Relaxed structures: Co2CuSn4

Films of Co2CuSn4 with (10-11) faces were cut to different thicknesses. Each has the bulk's composition, and bare surfaces. Indices refer to the conventional cell of the ordered crystal (R-3m). The in-plane lattice was held at the bulk's, and all atoms relaxed.

Co2CuSn4 (R-3m), relaxed in PBEsol:
{"group": "R-3m", "cell": {"a": 4.086, "c": 26.248}, "sites": [["Co", "6c", 0, 0, 0.0955], ["Cu", "3a", 0, 0, 0], ["Sn", "6c", 0, 0, 0.2004], ["Sn", "6c", 0, 0, 0.3847]]}

Co2CuSn4 (R-3m), relaxed in r2SCAN+rVV10:
{"group": "R-3m", "cell": {"a": 4.092, "c": 26.271}, "sites": [["Co", "6c", 0, 0, 0.0956], ["Cu", "3a", 0, 0, 0], ["Sn", "6c", 0, 0, 0.2003], ["Sn", "6c", 0, 0, 0.3851]]}

The (10-11) surface of Co2CuSn4 (R-3m), 3.5 Å film, relaxed in r2SCAN:
7
Lattice="9.1052 -0.0026 0 -0.9268 4.0048 0 0 0 15.6982" pbc="T T F"
Sn 4.833 3.228 6.839
Sn 1.868 0.432 7.216
Cu -0.001 2.109 7.849
Co 2.584 2.708 7.805
Co 6.52 1.509 7.893
Sn 7.236 3.784 8.483
Sn 4.271 0.988 8.859

The (10-11) surface of Co2CuSn4 (R-3m), 3.5 Å film, relaxed in PBEsol:
7
Lattice="9.0615 -0.0001 0 -0.9213 3.981 0 0 0 15.6982" pbc="T T F"
Sn 4.79 3.206 6.815
Sn 1.868 0.432 7.238
Co 6.483 1.5 7.845
Cu 0 2.097 7.849
Co 2.579 2.694 7.853
Sn 7.193 3.762 8.461
Sn 4.271 0.988 8.883

The (10-11) surface of Co2CuSn4 (R-3m), 3.5 Å film, relaxed in r2SCAN+rVV10:
7
Lattice="9.0706 -0.0011 0 -0.9226 3.9868 0 0 0 15.6982" pbc="T T F"
Sn 4.826 3.217 6.841
Sn 1.856 0.429 7.19
Cu 0 2.1 7.849
Co 2.574 2.696 7.795
Co 6.496 1.503 7.904
Sn 7.214 3.77 8.509
Sn 4.244 0.982 8.857

The (10-11) surface of Co2CuSn4 (R-3m), 7.0 Å film, relaxed in r2SCAN:
14
Lattice="9.1052 -0.0026 0 -0.9268 4.0048 0 0 0 19.2053" pbc="T T F"
Sn 1.595 0.369 6.89
Sn 4.79 3.218 6.899
Co 2.306 2.643 7.686
Co 6.476 1.499 8.048
Cu -0.082 2.091 8.043
Sn 3.995 0.925 8.595
Sn 7.249 3.787 8.979
Sn 1.855 2.539 10.226
Sn 6.035 1.397 10.611
Cu 1.007 0.233 11.162
Co 3.554 0.822 11.157
Co 6.797 3.683 11.52
Sn 8.436 1.952 12.316
Sn 4.313 3.108 12.306

The (10-11) surface of Co2CuSn4 (R-3m), 7.0 Å film, relaxed in PBEsol:
14
Lattice="9.0615 -0.0001 0 -0.9213 3.981 0 0 0 19.2053" pbc="T T F"
Sn 1.584 0.366 6.895
Sn 4.806 3.209 6.914
Co 2.313 2.632 7.677
Cu -0.073 2.08 8.049
Co 6.464 1.496 8.056
Sn 3.985 0.922 8.595
Sn 7.236 3.772 9.006
Sn 1.825 2.519 10.2
Sn 5.998 1.388 10.61
Co 3.519 0.814 11.149
Cu 0.995 0.23 11.156
Co 6.748 3.659 11.528
Sn 8.399 1.944 12.31
Sn 4.255 3.082 12.291

The (10-11) surface of Co2CuSn4 (R-3m), 7.0 Å film, relaxed in r2SCAN+rVV10:
14
Lattice="9.0706 -0.0011 0 -0.9226 3.9868 0 0 0 19.2053" pbc="T T F"
Sn 1.584 0.367 6.885
Sn 4.787 3.208 6.904
Co 2.305 2.634 7.679
Co 6.462 1.495 8.055
Cu -0.076 2.083 8.053
Sn 3.984 0.922 8.595
Sn 7.232 3.774 8.995
Sn 1.838 2.526 10.21
Sn 6.009 1.391 10.61
Cu 0.998 0.231 11.152
Co 3.531 0.817 11.15
Co 6.765 3.666 11.526
Sn 8.408 1.946 12.32
Sn 4.282 3.091 12.302

The (10-11) surface of Co2CuSn4 (R-3m), 10.5 Å film, relaxed in r2SCAN:
21
Lattice="9.1052 -0.0026 0 -0.9268 4.0048 0 0 0 22.7124" pbc="T T F"
Sn 1.565 0.362 6.825
Sn 4.827 3.227 6.937
Co 2.303 2.643 7.579
Cu -0.122 2.081 7.958
Co 6.483 1.5 8.11
Sn 3.952 0.915 8.579
Sn 7.274 3.793 9.021
Sn 1.653 2.492 10.085
Sn 5.991 1.386 10.622
Co 3.369 0.78 11.127
Cu 0.926 0.214 11.356
Co 6.661 3.651 11.585
Sn 4.039 3.044 12.09
Sn 8.376 1.938 12.628
Sn 2.756 0.638 13.692
Sn 6.077 3.516 14.134
Co 3.546 2.93 14.603
Cu 1.046 2.352 14.754
Co 7.726 1.788 15.134
Sn 5.203 1.204 15.775
Sn 0.286 0.066 15.887

The (10-11) surface of Co2CuSn4 (R-3m), 10.5 Å film, relaxed in PBEsol:
21
Lattice="9.0615 -0.0001 0 -0.9213 3.981 0 0 0 22.7124" pbc="T T F"
Sn 1.595 0.369 6.814
Sn 4.875 3.225 6.984
Co 2.343 2.639 7.576
Cu -0.09 2.076 7.943
Co 6.504 1.505 8.142
Sn 3.961 0.917 8.593
Sn 7.317 3.79 9.075
Sn 1.627 2.474 10.065
Sn 5.976 1.383 10.636
Co 3.354 0.776 11.112
Cu 0.921 0.213 11.356
Co 6.629 3.631 11.6
Sn 4.007 3.024 12.076
Sn 8.356 1.934 12.647
Sn 2.666 0.617 13.637
Sn 6.021 3.491 14.119
Co 3.478 2.902 14.571
Cu 1.011 2.331 14.769
Co 7.64 1.768 15.136
Sn 5.107 1.182 15.728
Sn 0.247 0.057 15.898

The (10-11) surface of Co2CuSn4 (R-3m), 10.5 Å film, relaxed in r2SCAN+rVV10:
21
Lattice="9.0706 -0.0011 0 -0.9226 3.9868 0 0 0 22.7124" pbc="T T F"
Sn 1.568 0.363 6.815
Sn 4.838 3.22 6.954
Co 2.314 2.636 7.577
Cu -0.106 2.076 7.966
Co 6.482 1.5 8.125
Sn 3.949 0.914 8.584
Sn 7.28 3.785 9.054
Sn 1.642 2.48 10.075
Sn 5.972 1.382 10.626
Co 3.359 0.777 11.117
Cu 0.922 0.213 11.356
Co 6.634 3.635 11.596
Sn 4.02 3.03 12.087
Sn 8.35 1.932 12.638
Sn 2.712 0.628 13.659
Sn 6.044 3.499 14.129
Co 3.51 2.913 14.587
Cu 1.027 2.338 14.746
Co 7.678 1.777 15.135
Sn 5.154 1.193 15.758
Sn 0.276 0.064 15.897
